Relaxed structures: Cd5S3Se2

In Cd5S3Se2, a fraction x of the Cd atoms was replaced by Zn. Every composition used one cell of 10 atoms with 5 of these sites, and the atoms and the lattice relaxed.

Zn5S3Se2 (Cm), relaxed in PBE:
{"group": "Cm", "cell": {"a": 13.04, "b": 3.931, "c": 9.626, "beta": 119.55}, "sites": [["S", "2a", 0.1002, 0.5, 0.6505], ["S", "2a", 0.2008, 0, 0.0471], ["S", "2a", 0.4999, 0.5, 0.2536], ["Se", "2a", 0.2971, 0.5, 0.4435], ["Se", "2a", 0.4015, 0, 0.855], ["Zn", "2a", 0.0086, 0, 0.014], ["Zn", "2a", 0.0935, 0.5, 0.4004], ["Zn", "2a", 0.194, 0, 0.7969], ["Zn", "2a", 0.2997, 0.5, 0.1881], ["Zn", "2a", 0.4047, 0, 0.601]]}
